Relaxed structures: Ba2SeH2

In Ba2SeH2 at 8 GPa, every Se atom was replaced by S or Te. Each began in the structure of Ba2SeH2, and the atoms and the lattice relaxed at 8 GPa within its symmetry.

Ba2SeH2 (P-3m1), at 8 GPa, relaxed in BLYP (our DFT code):
{"group": "P-3m1", "cell": {"a": 4.354, "c": 7.247}, "sites": [["Ba", "2d", "1/3", "2/3", 0.2657], ["H", "2d", "1/3", "2/3", 0.621], ["Se", "1a", 0, 0, 0]]}

Ba2SeH2 (P-3m1), at 8 GPa, relaxed in vdW-DF3-opt2 (Quantum ESPRESSO):
{"group": "P-3m1", "cell": {"a": 4.277, "c": 7.12}, "sites": [["Ba", "2d", "1/3", "2/3", 0.266], ["H", "2d", "1/3", "2/3", 0.6241], ["Se", "1a", 0, 0, 0]]}

Ba2SeH2 (P-3m1), at 8 GPa, relaxed in LDA (SIESTA):
{"group": "P-3m1", "cell": {"a": 4.246, "c": 7.027}, "sites": [["Ba", "2d", "1/3", "2/3", 0.2667], ["H", "2d", "1/3", "2/3", 0.6263], ["Se", "1a", 0, 0, 0]]}

Ba2SH2 (P-3m1), at 8 GPa, relaxed in r2SCAN (our DFT code):
{"group": "P-3m1", "cell": {"a": 4.26, "c": 6.996}, "sites": [["Ba", "2d", "1/3", "2/3", 0.2577], ["H", "2d", "1/3", "2/3", 0.6233], ["S", "1a", 0, 0, 0]]}

Ba2SH2 (P-3m1), at 8 GPa, relaxed in PBEsol (Quantum ESPRESSO):
{"group": "P-3m1", "cell": {"a": 4.218, "c": 6.887}, "sites": [["Ba", "2d", "1/3", "2/3", 0.2584], ["H", "2d", "1/3", "2/3", 0.6261], ["S", "1a", 0, 0, 0]]}

Ba2SH2 (P-3m1), at 8 GPa, relaxed in BLYP (our DFT code):
{"group": "P-3m1", "cell": {"a": 4.302, "c": 7.077}, "sites": [["Ba", "2d", "1/3", "2/3", 0.258], ["H", "2d", "1/3", "2/3", 0.6217], ["S", "1a", 0, 0, 0]]}

Ba2SH2 (P-3m1), at 8 GPa, relaxed in vdW-DF3-opt2 (Quantum ESPRESSO):
{"group": "P-3m1", "cell": {"a": 4.237, "c": 6.955}, "sites": [["Ba", "2d", "1/3", "2/3", 0.2584], ["H", "2d", "1/3", "2/3", 0.6246], ["S", "1a", 0, 0, 0]]}

Ba2TeH2 (P-3m1), at 8 GPa, relaxed in r2SCAN (our DFT code):
{"group": "P-3m1", "cell": {"a": 4.38, "c": 7.51}, "sites": [["Ba", "2d", "1/3", "2/3", 0.2795], ["H", "2d", "1/3", "2/3", 0.6209], ["Te", "1a", 0, 0, 0]]}

Ba2TeH2 (P-3m1), at 8 GPa, relaxed in PBEsol (Quantum ESPRESSO):
{"group": "P-3m1", "cell": {"a": 4.317, "c": 7.401}, "sites": [["Ba", "2d", "1/3", "2/3", 0.2812], ["H", "2d", "1/3", "2/3", 0.625], ["Te", "1a", 0, 0, 0]]}

Ba2TeH2 (P-3m1), at 8 GPa, relaxed in BLYP (our DFT code):
{"group": "P-3m1", "cell": {"a": 4.431, "c": 7.589}, "sites": [["Ba", "2d", "1/3", "2/3", 0.2794], ["H", "2d", "1/3", "2/3", 0.6188], ["Te", "1a", 0, 0, 0]]}

Ba2TeH2 (P-3m1), at 8 GPa, relaxed in vdW-DF3-opt2 (Quantum ESPRESSO):
{"group": "P-3m1", "cell": {"a": 4.343, "c": 7.467}, "sites": [["Ba", "2d", "1/3", "2/3", 0.2805], ["H", "2d", "1/3", "2/3", 0.6228], ["Te", "1a", 0, 0, 0]]}

Ba2TeH2 (P-3m1), at 8 GPa, relaxed in LDA (SIESTA):
{"group": "P-3m1", "cell": {"a": 4.311, "c": 7.342}, "sites": [["Ba", "2d", "1/3", "2/3", 0.2812], ["H", "2d", "1/3", "2/3", 0.6263], ["Te", "1a", 0, 0, 0]]}
